Relaxed structures: Fe3CoPdNi

A uniaxial stress strained Fe3CoPdNi along [001]. Positive strain is tensile. Indices refer to the conventional cell of the ordered crystal (Cm). The atoms and the rest of the lattice relaxed, so that the only stress is the imposed one.

Fe3CoPdNi (Cm), -1.2% uniaxial strain along [001], spin-polarized, relaxed in PBEsol:
{"group": "Cm", "cell": {"a": 7.965, "b": 3.642, "c": 5.025, "beta": 107.51}, "sites": [["Co", "2a", 0.3391, 0, 0.1712], ["Fe", "2a", 0.0028, 0, 0.0159], ["Fe", "2a", 0.1664, 0.5, 0.3327], ["Fe", "2a", 0.331, 0, 0.6512], ["Ni", "2a", 0.4947, 0.5, 0.498], ["Pd", "2a", 0.166, 0.5, 0.8309]]}

Fe3CoPdNi (Cm), +1.2% uniaxial strain along [001], spin-polarized, relaxed in PBEsol:
{"group": "Cm", "cell": {"a": 8.003, "b": 3.567, "c": 5.147, "beta": 107.62}, "sites": [["Co", "2a", 0.3384, 0, 0.1728], ["Fe", "2a", 0.0011, 0, 0.016], ["Fe", "2a", 0.1671, 0.5, 0.3329], ["Fe", "2a", 0.332, 0, 0.6514], ["Ni", "2a", 0.4956, 0.5, 0.4958], ["Pd", "2a", 0.1658, 0.5, 0.8312]]}

Fe3CoPdNi (Cm), +2.4% uniaxial strain along [001], spin-polarized, relaxed in PBEsol:
{"group": "Cm", "cell": {"a": 8.024, "b": 3.529, "c": 5.208, "beta": 107.67}, "sites": [["Co", "2a", 0.3381, 0, 0.1735], ["Fe", "2a", 0.0002, 0, 0.0161], ["Fe", "2a", 0.1676, 0.5, 0.333], ["Fe", "2a", 0.3325, 0, 0.6516], ["Ni", "2a", 0.496, 0.5, 0.4946], ["Pd", "2a", 0.1657, 0.5, 0.8312]]}

Fe3CoPdNi (Cm), +2.4% uniaxial strain along [001], other dimensions held, spin-polarized, relaxed in PBEsol:
{"group": "Cm", "cell": {"a": 8.0, "b": 3.606, "c": 5.208, "beta": 107.95}, "sites": [["Co", "2a", 0.3384, 0, 0.1731], ["Fe", "2a", 0.0022, 0, 0.0171], ["Fe", "2a", 0.1667, 0.5, 0.3331], ["Fe", "2a", 0.3311, 0, 0.6498], ["Ni", "2a", 0.4956, 0.5, 0.4957], ["Pd", "2a", 0.166, 0.5, 0.8313]]}
